Relaxed structures: Ba2SiS4

In Ba2SiS4, one Si atom in 4 was replaced by Al or Ga. All runs used one cell of 28 atoms, in which the atoms and the lattice relaxed.

Ba2SiS4 (P21/m), relaxed in r2SCAN:
{"group": "P2_1/m", "cell": {"a": 6.679, "b": 6.776, "c": 8.933, "beta": 108.83}, "sites": [["Ba", "2e", 0.2085, 0.75, 0.0391], ["Ba", "2e", 0.2945, 0.75, 0.5778], ["S", "2e", 0.3503, 0.25, 0.036], ["S", "2e", 0.4111, 0.25, 0.6487], ["S", "4f", 0.0006, 0.5014, 0.275], ["Si", "2e", 0.2015, 0.25, 0.7851]]}

Ba2SiS4 (P21/m), relaxed in r2SCAN+D4:
{"group": "P2_1/m", "cell": {"a": 6.627, "b": 6.743, "c": 8.901, "beta": 109.1}, "sites": [["Ba", "2e", 0.2073, 0.75, 0.0385], ["Ba", "2e", 0.2991, 0.75, 0.5805], ["S", "2e", 0.3497, 0.25, 0.0365], ["S", "2e", 0.4106, 0.25, 0.6482], ["S", "4f", 0.004, 0.5002, 0.2767], ["Si", "2e", 0.1993, 0.25, 0.7839]]}

Al substituting for Si in Ba2SiS4 (P21/m), 1 in 4, relaxed in r2SCAN:
28
Lattice="3.9219 0 8.5224 -6.761 6.6003 0.0377 -6.761 -6.6003 0.0377" pbc="T T T"
S -4.483 -1.644 0.317
Ba -5.436 -4.95 0.383
S -11.244 -1.656 0.355
Ba -5.466 1.65 0.395
Al -8.816 1.65 1.84
Si -2.006 1.65 1.824
S -0.781 -0.014 2.346
S -7.542 -3.286 2.383
S -7.44 -0.035 2.415
S -7.44 3.335 2.415
S -3.767 1.65 3.008
S -3.891 -4.95 3.077
Ba -3.187 -1.717 3.643
Ba -9.948 -1.583 3.68
Ba 0.351 1.65 4.928
Ba -6.375 1.65 4.99
S -5.824 -1.68 5.598
S -5.824 4.98 5.598
S -2.056 -3.309 6.215
S -2.071 0.006 6.206
S -2.071 3.295 6.206
S -8.817 0.009 6.253
Si -0.848 -1.645 6.725
Si -7.609 -1.655 6.763
S -5.153 1.65 8.135
Ba -4.15 -1.598 8.217
S 1.644 1.65 8.237
Ba -4.15 4.898 8.217

Al substituting for Si in Ba2SiS4 (P21/m), 1 in 4, relaxed in PBEsol:
28
Lattice="3.8276 0 8.3966 -6.6386 6.4644 0.0556 -6.6386 -6.4644 0.0556" pbc="T T T"
Ba -5.339 -4.848 0.398
S -11.051 -1.622 0.411
S -4.412 -1.611 0.356
Ba -5.375 1.616 0.41
Al -8.646 1.616 1.845
Si -1.962 1.616 1.81
S -0.736 -0.049 2.331
S -7.374 -3.183 2.387
S -7.276 -0.072 2.417
S -7.276 3.304 2.417
S -3.718 1.616 3.003
S -3.837 -4.848 3.072
Ba -3.145 -1.678 3.583
Ba -9.784 -1.554 3.639
Ba -6.276 1.616 4.938
Ba 0.331 1.616 4.87
S -5.718 -1.646 5.515
S -5.718 4.878 5.515
S -2.076 -3.272 6.122
S -2.091 0.034 6.112
S -2.091 3.198 6.112
S -8.714 0.04 6.178
Si -0.856 -1.613 6.634
Si -7.495 -1.62 6.689
S -5.071 1.616 8.011
Ba -4.095 -1.567 8.119
S 1.6 1.616 8.093
Ba -4.095 4.799 8.119

Al substituting for Si in Ba2SiS4 (P21/m), 1 in 4, relaxed in r2SCAN+D4:
28
Lattice="3.861 0 8.4707 -6.7015 6.5707 0.0584 -6.7015 -6.5707 0.0584" pbc="T T T"
S -4.452 -1.636 0.333
Ba -5.396 -4.928 0.392
S -11.154 -1.649 0.391
Ba -5.431 1.643 0.4
Si -1.984 1.643 1.829
Al -8.731 1.643 1.873
S -7.465 -3.264 2.41
S -7.361 -0.043 2.445
S -0.763 -0.021 2.352
S -7.361 3.328 2.445
S -3.746 1.643 3.006
S -3.865 -4.928 3.079
Ba -3.198 -1.704 3.611
Ba -9.9 -1.581 3.67
Ba 0.353 1.643 4.926
Ba -6.315 1.643 5.002
S -5.787 -1.671 5.588
S -5.787 4.956 5.588
S -2.076 -3.301 6.178
S -8.778 0.016 6.237
S -2.091 0.011 6.166
S -2.091 3.274 6.166
Si -7.572 -1.646 6.745
Si -0.871 -1.639 6.687
S -5.118 1.643 8.116
Ba -4.13 -1.59 8.2
S 1.61 1.643 8.189
Ba -4.13 4.876 8.2

Ga substituting for Si in Ba2SiS4 (P21/m), 1 in 4, spin-polarized, relaxed in PBEsol (doubtful):
28
Lattice="3.8281 0 8.39 -6.6385 6.4726 0.0552 -6.6385 -6.4726 0.0552" pbc="T T T"
Ba -5.323 -4.854 0.397
S -11.043 -1.619 0.412
S -4.405 -1.618 0.357
Ba -5.383 1.618 0.412
Ga -8.661 1.618 1.839
Si -1.963 1.618 1.806
S -0.73 -0.045 2.328
S -7.369 -3.191 2.383
S -7.27 -0.088 2.415
S -7.27 3.324 2.415
S -3.716 1.618 3.002
S -3.857 -4.854 3.091
Ba -3.14 -1.681 3.586
Ba -9.778 -1.555 3.641
Ba -6.285 1.618 4.931
Ba 0.321 1.618 4.877
S -5.722 -1.646 5.504
S -5.722 4.882 5.504
S -2.073 -3.278 6.121
S -2.089 0.032 6.114
S -2.089 3.204 6.114
S -8.712 0.042 6.176
Si -0.859 -1.617 6.627
Si -7.497 -1.619 6.683
S -5.056 1.618 7.973
Ba -4.094 -1.575 8.106
S 1.596 1.618 8.084
Ba -4.094 4.811 8.106

Ga substituting for Si in Ba2SiS4 (P21/m), 1 in 4, spin-polarized, relaxed in r2SCAN+D4:
28
Lattice="3.8763 0 8.4724 -6.7109 6.5954 0.0506 -6.7109 -6.5954 0.0506" pbc="T T T"
S -4.451 -1.652 0.328
Ba -5.426 -4.947 0.376
S -11.162 -1.646 0.378
Ba -5.393 1.649 0.369
Ga -8.819 1.649 1.822
Si -1.976 1.649 1.835
S -0.778 -0.037 2.346
S -7.489 -3.261 2.397
S -7.331 0.032 2.438
S -7.331 3.266 2.438
S -3.742 1.649 3.007
S -3.909 -4.947 3.087
Ba -3.19 -1.711 3.638
Ba -9.9 -1.587 3.689
Ba 0.32 1.649 4.919
Ba -6.299 1.649 5.045
S -5.794 -1.676 5.572
S -5.794 4.974 5.572
S -2.058 -3.319 6.175
S -8.769 0.021 6.226
S -2.078 0.009 6.175
S -2.078 3.289 6.175
Si -7.588 -1.648 6.731
Si -0.877 -1.65 6.681
S -5.121 1.649 8.061
Ba -4.126 -1.603 8.179
S 1.648 1.649 8.19
Ba -4.126 4.901 8.179
